Relaxed structures: CdSnO3

In CdSnO3, one Sn atom in 8 was replaced by Cr, Nb or Te. All runs used one cell of 40 atoms, in which the atoms and the lattice relaxed.

Cr substituting for Sn in CdSnO3 (R-3), 1 in 8, spin-polarized, relaxed in r2SCAN:
{"group": "R3", "cell": {"a": 10.873, "c": 15.005}, "sites": [["Cd", "3a", 0, 0, 0.1341], ["Cd", "3a", 0, 0, 0.8637], ["Cd", "9b", 0.1659, 0.8311, 0.4675], ["Cd", "9b", 0.1675, 0.3399, 0.1997], ["Cr", "3a", 0, 0, 0.6584], ["O", "9b", 0.0083, 0.8156, 0.0759], ["O", "9b", 0.0097, 0.3186, 0.0766], ["O", "9b", 0.0123, 0.8637, 0.7412], ["O", "9b", 0.0238, 0.1626, 0.5947], ["O", "9b", 0.0253, 0.6772, 0.5888], ["O", "9b", 0.1494, 0.4701, 0.5891], ["O", "9b", 0.1568, 0.0137, 0.2567], ["O", "9b", 0.1771, 0.1517, 0.4097], ["Sn", "3a", 0, 0, 0.3454], ["Sn", "9b", 0.0009, 0.5004, 0.6539], ["Sn", "9b", 0.0057, 0.5033, 0.3456]]}

Cr substituting for Sn in CdSnO3 (R-3), 1 in 8, spin-polarized, relaxed in PBEsol:
{"group": "R3", "cell": {"a": 10.883, "c": 14.941}, "sites": [["Cd", "3a", 0, 0, 0.1335], ["Cd", "3a", 0, 0, 0.8649], ["Cd", "9b", 0.1662, 0.8303, 0.4664], ["Cd", "9b", 0.1673, 0.3403, 0.2002], ["Cr", "3a", 0, 0, 0.6583], ["O", "9b", 0.0087, 0.8161, 0.0764], ["O", "9b", 0.0106, 0.3195, 0.0773], ["O", "9b", 0.0123, 0.8652, 0.7417], ["O", "9b", 0.0226, 0.1603, 0.5953], ["O", "9b", 0.0254, 0.6783, 0.5878], ["O", "9b", 0.1495, 0.4696, 0.5882], ["O", "9b", 0.1564, 0.0131, 0.256], ["O", "9b", 0.1776, 0.1526, 0.4106], ["Sn", "3a", 0, 0, 0.3459], ["Sn", "9b", 0.0008, 0.5007, 0.6533], ["Sn", "9b", 0.0059, 0.5032, 0.346]]}

Nb substituting for Sn in CdSnO3 (R-3), 1 in 8, relaxed in r2SCAN:
{"group": "R3", "cell": {"a": 10.979, "c": 15.064}, "sites": [["Cd", "3a", 0, 0, 0.1358], ["Cd", "3a", 0, 0, 0.8681], ["Cd", "9b", 0.0014, 0.5004, 0.8641], ["Cd", "9b", 0.1672, 0.8286, 0.4661], ["Nb", "3a", 0, 0, 0.6509], ["O", "9b", 0.0106, 0.3202, 0.0759], ["O", "9b", 0.0115, 0.8192, 0.0762], ["O", "9b", 0.0211, 0.867, 0.7425], ["O", "9b", 0.0227, 0.1669, 0.5931], ["O", "9b", 0.0267, 0.6798, 0.5903], ["O", "9b", 0.1489, 0.4712, 0.5893], ["O", "9b", 0.1561, 0.0148, 0.2573], ["O", "9b", 0.1773, 0.153, 0.4106], ["Sn", "3a", 0, 0, 0.3472], ["Sn", "9b", 0.1666, 0.8322, 0.9868], ["Sn", "9b", 0.1676, 0.3358, 0.6805]]}

Nb substituting for Sn in CdSnO3 (R-3), 1 in 8, relaxed in PBEsol:
{"group": "R3", "cell": {"a": 10.984, "c": 14.998}, "sites": [["Cd", "3a", 0, 0, 0.1352], ["Cd", "3a", 0, 0, 0.8688], ["Cd", "9b", 0.0009, 0.5, 0.8646], ["Cd", "9b", 0.1672, 0.8281, 0.4655], ["Nb", "3a", 0, 0, 0.6507], ["O", "9b", 0.0112, 0.3211, 0.0766], ["O", "9b", 0.012, 0.8197, 0.0769], ["O", "9b", 0.0204, 0.8675, 0.743], ["O", "9b", 0.0222, 0.1664, 0.5928], ["O", "9b", 0.0266, 0.6805, 0.5895], ["O", "9b", 0.1496, 0.4712, 0.5886], ["O", "9b", 0.1556, 0.014, 0.2565], ["O", "9b", 0.1778, 0.1539, 0.4113], ["Sn", "3a", 0, 0, 0.3476], ["Sn", "9b", 0.1665, 0.8321, 0.9864], ["Sn", "9b", 0.1675, 0.3355, 0.6809]]}

Te substituting for Sn in CdSnO3 (R-3), 1 in 8, relaxed in r2SCAN:
{"group": "R3", "cell": {"a": 11.035, "c": 14.978}, "sites": [["Cd", "3a", 0, 0, 0.1343], ["Cd", "3a", 0, 0, 0.8657], ["Cd", "9b", 0.0058, 0.505, 0.8669], ["Cd", "9b", 0.1652, 0.3354, 0.4672], ["O", "9b", 0.009, 0.8162, 0.0784], ["O", "9b", 0.0121, 0.3163, 0.0777], ["O", "9b", 0.0166, 0.8626, 0.7384], ["O", "9b", 0.0258, 0.1953, 0.5888], ["O", "9b", 0.0281, 0.6779, 0.5902], ["O", "9b", 0.1535, 0.4823, 0.5917], ["O", "9b", 0.1564, 0.0185, 0.2577], ["O", "9b", 0.1761, 0.1531, 0.4107], ["Sn", "3a", 0, 0, 0.3472], ["Sn", "9b", 0.1654, 0.8311, 0.9885], ["Sn", "9b", 0.1672, 0.3394, 0.6786], ["Te", "3a", 0, 0, 0.6484]]}

Te substituting for Sn in CdSnO3 (R-3), 1 in 8, relaxed in PBEsol:
{"group": "R3", "cell": {"a": 11.036, "c": 14.939}, "sites": [["Cd", "3a", 0, 0, 0.1339], ["Cd", "3a", 0, 0, 0.8673], ["Cd", "9b", 0.0047, 0.5039, 0.867], ["Cd", "9b", 0.1659, 0.3351, 0.4667], ["O", "9b", 0.0103, 0.8178, 0.0786], ["O", "9b", 0.0118, 0.3175, 0.0779], ["O", "9b", 0.0163, 0.8613, 0.7406], ["O", "9b", 0.0263, 0.1913, 0.5879], ["O", "9b", 0.0272, 0.678, 0.5897], ["O", "9b", 0.1531, 0.4801, 0.5905], ["O", "9b", 0.1557, 0.017, 0.2568], ["O", "9b", 0.1768, 0.153, 0.4113], ["Sn", "3a", 0, 0, 0.3474], ["Sn", "9b", 0.166, 0.8316, 0.9879], ["Sn", "9b", 0.1676, 0.3388, 0.6791], ["Te", "3a", 0, 0, 0.6493]]}
